Relaxed structures: NbVC

Films of NbVC were cut with (010) or (100) faces. Each has the bulk's composition, and bare surfaces. Indices refer to the conventional cell of the ordered crystal (Pnma). The in-plane lattice was held at the bulk's, and all atoms relaxed.

NbVC (Pnma), relaxed in PBEsol (GPAW):
{"group": "Pnma", "cell": {"a": 10.499, "b": 2.962, "c": 4.734}, "sites": [["C", "4c", 0.1186, 0.75, 0.4967], ["Nb", "4c", 0.1995, 0.25, 0.2232], ["V", "4c", 0.0452, 0.25, 0.7388]]}

The (010) surface of NbVC (Pnma), 8.9 Å film, relaxed in r2SCAN (VASP):
36
Lattice="4.7614 0 0 0 10.5945 0 0 0 20.405" pbc="T T F"
Nb 0.961 2.278 6.515
C 4.705 4.119 6.482
Nb 1.419 7.575 6.515
C 2.437 9.416 6.482
V 3.669 0.354 6.862
V 3.473 5.651 6.862
C 2.287 1.264 7.922
Nb 3.435 3.14 7.921
V 1.115 4.819 7.925
C 0.094 6.561 7.922
Nb 3.708 8.437 7.921
V 1.266 10.116 7.925
V 3.449 0.49 9.436
Nb 1.002 2.116 9.411
V 3.693 5.787 9.436
Nb 1.378 7.413 9.411
C 4.702 4.033 9.461
C 2.44 9.33 9.461
C 2.322 1.265 10.944
C 0.059 6.562 10.944
Nb 3.383 3.181 10.994
V 1.069 4.808 10.969
Nb 3.759 8.478 10.994
V 1.312 10.105 10.969
V 3.495 0.478 12.48
Nb 1.054 2.157 12.484
C 4.668 4.033 12.483
V 3.647 5.776 12.48
Nb 1.327 7.455 12.484
C 2.474 9.331 12.483
V 1.288 4.943 13.543
V 1.092 10.24 13.543
C 2.324 1.179 13.923
Nb 3.342 3.019 13.89
C 0.057 6.476 13.923
Nb 3.8 8.316 13.89

The (010) surface of NbVC (Pnma), 8.9 Å film, relaxed in PBEsol (GPAW):
36
Lattice="4.734 0 0 0 10.4985 0 0 0 20.405" pbc="T T F"
Nb 0.98 2.253 6.541
C 4.692 4.074 6.491
Nb 1.387 7.502 6.541
C 2.409 9.323 6.491
V 3.639 0.354 6.851
V 3.462 5.603 6.851
C 2.288 1.26 7.939
Nb 3.428 3.111 7.932
V 1.118 4.78 7.948
C 0.079 6.51 7.939
Nb 3.673 8.36 7.932
V 1.249 10.029 7.948
V 3.44 0.48 9.446
Nb 1.015 2.1 9.422
V 3.661 5.729 9.446
Nb 1.352 7.349 9.422
C 4.685 3.988 9.464
C 2.416 9.237 9.464
C 2.318 1.261 10.941
C 0.049 6.51 10.941
Nb 3.382 3.15 10.983
V 1.073 4.769 10.959
Nb 3.719 8.399 10.983
V 1.294 10.018 10.959
V 3.485 0.469 12.457
Nb 1.061 2.138 12.473
C 4.655 3.989 12.466
V 3.616 5.718 12.457
Nb 1.306 7.387 12.473
C 2.446 9.238 12.466
V 1.272 4.896 13.554
V 1.095 10.145 13.554
C 2.325 1.176 13.914
Nb 3.347 2.996 13.864
C 0.042 6.425 13.914
Nb 3.754 8.245 13.864

The (100) surface of NbVC (Pnma), 15.7 Å film, relaxed in r2SCAN (VASP):
18
Lattice="2.9772 0 0 0 4.7614 0 0 0 27.6876" pbc="T T F"
Nb 0.744 1.035 6.638
C 2.233 2.4 7.19
V 0.744 3.466 8.05
V 2.233 1.218 9.052
C 0.744 2.398 9.791
Nb 2.233 3.708 10.651
Nb 0.744 1.322 11.731
C 2.233 0.022 12.602
V 0.744 3.633 13.354
V 2.233 1.128 14.333
C 0.744 4.74 15.086
Nb 2.233 3.439 15.957
Nb 0.744 1.054 17.036
C 2.233 2.363 17.896
V 0.744 3.543 18.635
V 2.233 1.295 19.638
C 0.744 2.361 20.498
Nb 2.233 3.726 21.049

The (100) surface of NbVC (Pnma), 15.7 Å film, relaxed in PBEsol (GPAW):
18
Lattice="2.9618 0 0 0 4.734 0 0 0 27.6876" pbc="T T F"
Nb 0.74 1.036 6.703
C 2.221 2.39 7.239
V 0.74 3.45 8.112
V 2.221 1.21 9.085
C 0.74 2.384 9.838
Nb 2.221 3.681 10.686
Nb 0.74 1.308 11.745
C 2.221 0.019 12.601
V 0.74 3.609 13.367
V 2.221 1.125 14.32
C 0.74 4.715 15.087
Nb 2.221 3.426 15.942
Nb 0.74 1.053 17.001
C 2.221 2.35 17.849
V 0.74 3.524 18.602
V 2.221 1.284 19.576
C 0.74 2.344 20.448
Nb 2.221 3.698 20.985
